Relaxed structures: ZnSiAs2

The amount of Hf in ZnSiAs2 was varied, by putting it in place of one Zn atom in cells of 40 and 16 atoms. In each cell the atoms and the lattice relaxed.

Hf substituting for Zn in ZnSiAs2 (I-42d), 10% Hf, spin-polarized, relaxed in r2SCAN (VASP):
{"group": "I-4", "cell": {"a": 12.614, "c": 10.959}, "sites": [["As", "8g", 0.0461, 0.8531, 0.6239], ["As", "8g", 0.0484, 0.336, 0.8787], ["As", "8g", 0.0525, 0.8482, 0.1277], ["As", "8g", 0.0534, 0.3559, 0.3749], ["As", "8g", 0.2444, 0.2518, 0.624], ["Hf", "2d", 0, 0.5, 0.75], ["Si", "2b", 0, 0, 0.5], ["Si", "2c", 0, 0.5, 0.25], ["Si", "8g", 0.1, 0.1956, 0.7471], ["Si", "8g", 0.1009, 0.7029, 0.0033], ["Zn", "2a", 0, 0, 0], ["Zn", "8g", 0.0988, 0.7005, 0.4989], ["Zn", "8g", 0.1021, 0.2014, 0.2504]]}

Hf substituting for Zn in ZnSiAs2 (I-42d), 10% Hf, spin-polarized, relaxed in PBEsol (GPAW):
{"group": "I-4", "cell": {"a": 12.58, "c": 10.959}, "sites": [["As", "8g", 0.0476, 0.8526, 0.6239], ["As", "8g", 0.0486, 0.3363, 0.8786], ["As", "8g", 0.0512, 0.8489, 0.1277], ["As", "8g", 0.0527, 0.3548, 0.3748], ["As", "8g", 0.2459, 0.2509, 0.6237], ["Hf", "2d", 0, 0.5, 0.75], ["Si", "2b", 0, 0, 0.5], ["Si", "2c", 0, 0.5, 0.25], ["Si", "8g", 0.1001, 0.1952, 0.7464], ["Si", "8g", 0.1014, 0.7029, 0.0036], ["Zn", "2a", 0, 0, 0], ["Zn", "8g", 0.0983, 0.7001, 0.4996], ["Zn", "8g", 0.1021, 0.2016, 0.2504]]}

Hf substituting for Zn in ZnSiAs2 (I-42d), 10% Hf, spin-polarized, relaxed in BEEF-vdW (VASP):
{"group": "I-4", "cell": {"a": 12.835, "c": 11.123}, "sites": [["As", "8g", 0.0452, 0.8536, 0.6242], ["As", "8g", 0.0478, 0.3364, 0.8774], ["As", "8g", 0.0535, 0.8476, 0.1272], ["As", "8g", 0.0536, 0.3565, 0.3748], ["As", "8g", 0.2441, 0.2519, 0.6237], ["Hf", "2d", 0, 0.5, 0.75], ["Si", "2b", 0, 0, 0.5], ["Si", "2c", 0, 0.5, 0.25], ["Si", "8g", 0.1004, 0.1957, 0.747], ["Si", "8g", 0.101, 0.7024, 0.0029], ["Zn", "2a", 0, 0, 0], ["Zn", "8g", 0.0984, 0.7006, 0.4995], ["Zn", "8g", 0.1019, 0.2013, 0.2502]]}

Hf substituting for Zn in ZnSiAs2 (I-42d), 25% Hf, spin-polarized, relaxed in r2SCAN (VASP):
16
Lattice="-2.8471 2.8378 5.5089 2.8471 -2.8378 5.5089 5.7125 5.694 0" pbc="T T T"
Zn 5.708 2.852 2.775
Si 2.861 5.689 2.774
As 4.254 4.334 4.124
As 1.432 1.293 4.186
Zn -2.795 2.791 5.502
Zn 2.804 2.894 5.502
Si 0.058 5.715 5.51
Si 5.664 5.664 5.51
As 4.403 1.51 6.823
As 7.013 4.194 6.823
As -1.342 1.4 6.912
As 1.351 4.285 6.912
Hf 2.852 0.005 8.221
Si 0.005 2.842 8.257
As 4.315 4.207 9.633
As 1.424 1.554 9.695

Hf substituting for Zn in ZnSiAs2 (I-42d), 25% Hf, spin-polarized, relaxed in PBEsol (GPAW) (doubtful):
16
Lattice="-2.8384 2.8232 5.5233 2.8384 -2.8232 5.5233 5.6974 5.667 0" pbc="T T T"
Zn 5.692 2.839 2.784
Si 2.854 5.662 2.787
As 4.231 4.281 4.135
As 1.424 1.286 4.2
Zn -2.766 2.784 5.518
Zn 2.776 2.872 5.518
Si 5.633 5.631 5.521
Si 0.075 5.693 5.521
As 4.372 1.507 6.836
As 7.013 4.171 6.836
As -1.355 1.39 6.934
As 1.365 4.266 6.934
Hf 2.844 0.005 8.247
Si 0.005 2.828 8.268
As 1.425 1.548 9.723
As 4.315 4.22 9.658
